Relaxed structures: Ge8S3SeTe4

One point defect at a time was put into Ge8S3SeTe4: Te vacancy (site 3 of 4); F interstitial. The perfect cell has 32 atoms. Its lattice was held, and the atoms relaxed.

Ge8S3SeTe4 (P1), relaxed in PBEsol:
32
Lattice="0 -7.9502 0 8.8837 -1.9875 0.1972 1.3005 1.9875 10.7263" pbc="T T T"
Te 3.004 -7.948 0.289
Te 3.004 -3.972 0.289
Ge 5.894 -7.951 1.406
Ge 5.894 -3.976 1.406
Se 8.514 -7.948 1.857
Se 8.514 -3.973 1.857
Ge 2.516 -5.965 2.647
Ge 2.516 -1.99 2.647
Te 5.233 -5.961 3.266
Te 5.233 -1.986 3.266
Ge 8.077 -5.96 4.248
Ge 8.077 -1.985 4.248
Te 1.966 -3.977 4.521
Te 1.966 -0.002 4.521
Ge 4.736 -3.982 5.633
Ge 4.736 -0.007 5.633
Te 7.586 -7.95 6.127
Te 7.586 -3.975 6.127
Ge 1.802 -5.969 6.874
Ge 1.802 -1.994 6.874
S 4.213 -5.968 7.108
S 4.213 -1.993 7.108
Ge 7.882 -5.96 8.524
S 1.381 -3.976 8.47
Ge 7.882 -1.984 8.524
S 1.381 -0.001 8.47
Ge 5.194 -3.972 9.297
Ge 5.194 0.003 9.297
S 7.594 -3.969 10.118
S 7.594 0.006 10.118
Ge 1.338 -5.958 10.68
Ge 1.338 -1.983 10.68

A neutral Te vacancy (site 3 of 4) in Ge8S3SeTe4 (P1), 32-atom cell, relaxed in PBEsol:
31
Lattice="0 -7.9502 0 8.8837 -1.9875 0.1972 1.3005 1.9875 10.7263" pbc="T T T"
Te 3.007 -7.878 0.322
Te 2.99 -3.91 0.261
Ge 6.089 -7.963 1.311
Se 8.609 -7.932 1.804
Se 8.638 -3.917 1.839
Ge 2.317 -1.924 2.547
Ge 2.859 -5.729 2.611
Te 5.281 -2.13 3.11
Ge 5.283 -4.897 3.333
Ge 7.87 -5.893 4.109
Ge 8.116 -1.903 4.107
Te 1.813 -3.935 4.428
Te 2.059 0.126 4.409
Ge 4.818 -0.371 5.301
Ge 4.758 -4.189 5.729
Te 7.579 -7.914 6.033
Te 7.577 -3.86 6.096
Ge 1.767 -1.98 6.706
Ge 1.772 -5.88 6.808
S 4.291 -2.125 6.856
S 4.196 -5.867 7.179
S 1.399 -3.859 8.364
S 1.36 -0.042 8.394
Ge 7.876 -5.859 8.474
Ge 7.884 -2.089 8.464
Ge 5.145 -3.956 9.282
Ge 5.277 0.105 9.358
S 7.579 -3.976 10.079
S 7.578 0.327 10.268
Ge 1.422 -1.876 10.616
Ge 1.42 -5.969 10.668

A neutral F interstitial in Ge8S3SeTe4 (P1), 32-atom cell, relaxed in PBEsol:
33
Lattice="0 -7.9502 0 8.8837 -1.9875 0.1972 1.3005 1.9875 10.7263" pbc="T T T"
Te 3.278 -7.919 0.444
Te 3.254 -4.021 0.416
Ge 5.895 -7.933 1.497
Ge 5.925 -3.991 1.514
Se 8.686 -7.937 1.845
Se 8.659 -3.991 1.881
Ge 2.432 -5.968 2.612
Ge 2.438 -2.003 2.649
Te 5.236 -5.956 3.347
Te 5.236 -1.997 3.329
Ge 7.998 -5.935 4.265
Ge 7.988 -1.989 4.308
Te 1.934 -3.98 4.522
Te 1.938 -0.008 4.516
Ge 4.645 -3.981 5.692
Ge 4.64 -0.008 5.675
Te 7.513 -7.938 6.164
Te 7.517 -3.981 6.173
Ge 1.681 -5.978 6.844
Ge 1.673 -1.993 6.835
S 4.134 -5.993 7.147
S 4.131 -1.984 7.124
S 1.392 -3.982 8.443
S 9.875 -1.973 8.472
Ge 7.581 -1.879 8.583
Ge 7.895 -5.99 8.675
F 3.226 -0.012 9.301
Ge 5.054 0.015 9.278
Ge 5.356 -3.995 9.415
S 7.719 -4.001 10.238
S 7.823 0.044 10.287
Ge 1.377 -5.976 10.631
Ge 1.473 -1.982 10.705
